Crystal record: Na3Li2Cl5 (C2/m)

Na3Li2Cl5 was built from Na3Ag2Cl5 (C2/m; itself made from NaCl by substitution) by replacing Ag by Li.

Method
The geometry is from PBE (VASP, 520 eV cutoff) under symmetry constraints. Single-point runs followed with the hybrid PBE0@PBE (GPAW) and r2SCAN (VASP). Values from the machine-learned potential PET-OMat-S follow a separate relaxation.

Computing times, on virtual CPUs of a shared server
Method | k-points | One run
PBE (VASP) | 6×6×6 | not given
r2SCAN (VASP) | 6×6×6 | not given
PBE0@PBE (GPAW) | 3×3×3 | 7.1 min on 2 CPUs
PET-OMat-S | n/a | under 1 s on 1 CPU
One run is the wall time to compute the 10-atom cell from scratch, at fixed geometry with those k-points, plus any analysis of its bands, orbitals and charges, which differs between methods.

Properties
Property | Method and value
Band gap (eV) | PBE gives 5.30, PBE0@PBE gives 7.36, r2SCAN gives 6.12
Formation energy (eV/atom) | PBE gives −1.819, PET-OMat-S gives −1.940
Volume per atom (Å³) | PBE gives 20.68, PET-OMat-S gives 20.71
Bulk modulus (GPa) | PBE gives 26, PET-OMat-S gives 26
Harmonic-mean electron mass (m_e) | PBE gives 0.428, r2SCAN gives 0.434
Shear modulus (GPa) | PBE gives 15, PET-OMat-S gives 15

In PBE the gap is direct; the valence edge is mainly Cl p; the conduction edge is mainly Cl s and Na s.

Stability
At 0 K, PBE finds it unstable, with imaginary vibration at the zone centre (down to 55i cm⁻¹), though local-orbital AM05 in the program SIESTA finds no imaginary vibration at the zone centre.

Structure
data_Na3Li2Cl5
_symmetry_space_group_name_H-M 'C2/m'
_symmetry_Int_Tables_number 12
_cell_length_a 12.921
_cell_length_b 3.849
_cell_length_c 9.521
_cell_angle_alpha 90
_cell_angle_beta 119.13
_cell_angle_gamma 90
loop_
_atom_site_label
_atom_site_fract_x
_atom_site_fract_y
_atom_site_fract_z
Na1 0.4002 0 0.1024
Na2 0 0 0.5
Cl1 0 0 0
Cl2 0.2069 0 0.7908
Cl3 0.3881 0 0.5981
Li1 0.202 0 0.3082

Na has 6 Cl at 2.75 to 2.83 Å; Li has 6 Cl at 2.62 to 2.82 Å.